Relaxed structures: In2SeS

In In2SeS, every In atom was replaced by Al or Ga. Each began in the structure of In2SeS, and the atoms and the lattice relaxed within its symmetry.

In2SeS (R3m), relaxed in PBEsol+D3(BJ) (SIESTA):
{"group": "R3m", "cell": {"a": 3.924, "c": 24.007}, "sites": [["In", "3a", 0, 0, 0.0033], ["In", "3a", 0, 0, 0.8882], ["S", "3a", 0, 0, 0.3852], ["Se", "3a", 0, 0, 0.1656]]}

Al2SeS (R3m), relaxed in PBEsol+D3(BJ) (SIESTA):
{"group": "R3m", "cell": {"a": 3.615, "c": 23.679}, "sites": [["Al", "3a", 0, 0, 0.0002], ["Al", "3a", 0, 0, 0.8915], ["S", "3a", 0, 0, 0.3781], ["Se", "3a", 0, 0, 0.1725]]}

Ga2SeS (R3m), relaxed in PBEsol+D3(BJ) (SIESTA):
{"group": "R3m", "cell": {"a": 3.656, "c": 23.001}, "sites": [["Ga", "3a", 0, 0, 0.0015], ["Ga", "3a", 0, 0, 0.1071], ["S", "3a", 0, 0, 0.6218], ["Se", "3a", 0, 0, 0.8273]]}
